Relaxed structures: MgZnAl4O8

One point defect at a time was put into MgZnAl4O8: O vacancy (site 1 of 8); O vacancy (site 4 of 8). The perfect cell has 28 atoms. Its lattice was held, and the atoms relaxed.

MgZnAl4O8 (Cm), relaxed in PBE (VASP):
{"group": "Cm", "cell": {"a": 17.112, "b": 3.094, "c": 5.344, "beta": 96.04}, "sites": [["Al", "2a", 0.3224, 0, 0.108], ["Al", "2a", 0.3227, 0.5, 0.6071], ["Al", "2a", 0.4918, 0, 0.499], ["Al", "2a", 0.4922, 0.5, 0.9962], ["Mg", "2a", 0.166, 0.5, 0.8897], ["O", "2a", 0.0471, 0, 0.3495], ["O", "2a", 0.0491, 0.5, 0.8491], ["O", "2a", 0.2097, 0, 0.068], ["O", "2a", 0.2101, 0.5, 0.5709], ["O", "2a", 0.3237, 0.5, 0.9415], ["O", "2a", 0.3253, 0, 0.4424], ["O", "2a", 0.4381, 0, 0.145], ["O", "2a", 0.4383, 0.5, 0.6474], ["Zn", "2a", 0.163, 0, 0.3861]]}

A neutral O vacancy (site 1 of 8) in MgZnAl4O8 (Cm), 28-atom cell, relaxed in PBE (VASP):
27
Lattice="3.094 -0.5619 5.3142 3.094 0.5619 -5.3142 -1.547 8.5559 0" pbc="T T T"
O 3.126 1.382 -3.457
Al 3.097 3.387 -3.232
O 3.09 5.273 -3.058
Al 1.55 0.384 -2.652
O 1.549 3.188 -2.354
Zn 1.552 5.977 -2.05
O 1.548 7.942 -1.857
O 4.636 1.141 -0.775
O 1.552 1.097 -0.738
Al 1.542 3.114 -0.566
Al 4.646 3.146 -0.567
O 1.527 4.995 -0.353
O 4.66 5.016 -0.35
Al 3.129 0.143 0
Al 6.15 0.157 0
O -0.003 2.935 0.304
O 3.097 2.974 0.307
Mg 3.09 5.655 0.588
Mg 0.003 5.819 0.606
O 3.094 7.636 0.801
O 3.063 0.828 1.853
Al 3.092 2.813 2.087
O 3.097 4.707 2.282
Al 1.546 -0.139 2.701
O 1.546 2.665 2.965
Zn 1.54 5.419 3.257
O 1.548 7.387 3.458

A neutral O vacancy (site 4 of 8) in MgZnAl4O8 (Cm), 28-atom cell, relaxed in PBE (VASP):
27
Lattice="3.094 -0.5619 5.3142 3.094 0.5619 -5.3142 -1.547 8.5559 0" pbc="T T T"
O 3.097 1.315 -3.453
Al 3.095 3.057 -3.249
Al 1.523 0.342 -2.62
O 1.601 3.307 -2.365
Zn 1.822 5.92 -2.203
O 1.538 7.973 -1.809
O 1.516 1.205 -0.754
O 4.673 1.191 -0.748
Al 1.551 3.151 -0.554
Al 4.638 3.153 -0.549
O 1.551 5.029 -0.397
O 4.633 5.036 -0.393
Al 0.005 0.084 -0.012
Al 3.095 0.141 0.032
O 3.095 3.015 0.336
O 0 3.109 0.418
Mg 0.002 5.678 0.56
Mg 3.087 5.653 0.61
O 3.076 7.635 0.805
O 0.022 7.657 0.783
O 3.095 0.886 1.911
Al 3.096 2.872 2.111
O 3.091 4.759 2.352
Al 1.577 -0.22 2.689
O 1.496 2.74 2.955
Zn 1.252 5.322 3.096
O 1.56 7.379 3.479
